Computed properties of Zr5In2Ge (I4/mmm)

Zr5In2Ge was derived from Ti5In2Sn (I4/mmm) by replacing Ti by Zr, then replacing Sn by Ge.

r2SCAN: meta-GGA DFT (VASP), gave the structure
PBEsol: plane-wave DFT (VASP), relaxed for itself
PET-OMat-S: machine-learned potential, relaxed for itself

Computing times, on virtual CPUs of a shared Intel Xeon server
Method | k-points | One run
r2SCAN (VASP) | 9×9×9 | 3.9 min on 4 CPUs
PBEsol (VASP) | 9×9×9 | 3.3 min on 2 CPUs
TM (VASP) | 9×9×9 | 23 min on 2 CPUs
PET-OMat-S | n/a | under 1 s on 1 CPU
One run is the wall time to compute the 8-atom cell from scratch, at fixed geometry with those k-points, plus any analysis of its bands, orbitals and charges, which differs between methods.

The density of states is a broadened average over interpolated bands, and can be 20% or more from the value at the Fermi level itself. The k-mesh alone can make changes of about 3% in the density of states, so its trend here is hardly resolved.

Formation energy (eV/atom): r2SCAN gives −0.423, PBEsol gives −0.420, PET-OMat-S gives −0.355
Volume per atom (Å³): r2SCAN gives 21.14, PBEsol gives 20.45, PET-OMat-S gives 21.36
Bulk modulus (GPa): PET-OMat-S gives 97
Density of states at E_F (states/eV per atom): r2SCAN gives 0.80, PBEsol gives 0.84

It has no band gap in r2SCAN, and the states at the Fermi level are mainly Zr d.

At 0 K, PET-OMat-S finds no imaginary vibration in a supercell of 32 atoms.

The crystal is tetragonal (I4/mmm). Its primitive cell in POSCAR format:
Zr5In2Ge
1.0
0 -4.3747 0
-4.3747 0 0
2.1873 -2.1873 -8.8381
Zr In Ge
5 2 1
Direct
0 0 0
0.6196 0.8804 0.7608
0.3804 0.1196 0.2392
0.1196 0.3804 0.7608
0.8804 0.6196 0.2392
0.2495 0.7505 0.5009
0.7505 0.2495 0.4991
0.5 0.5 0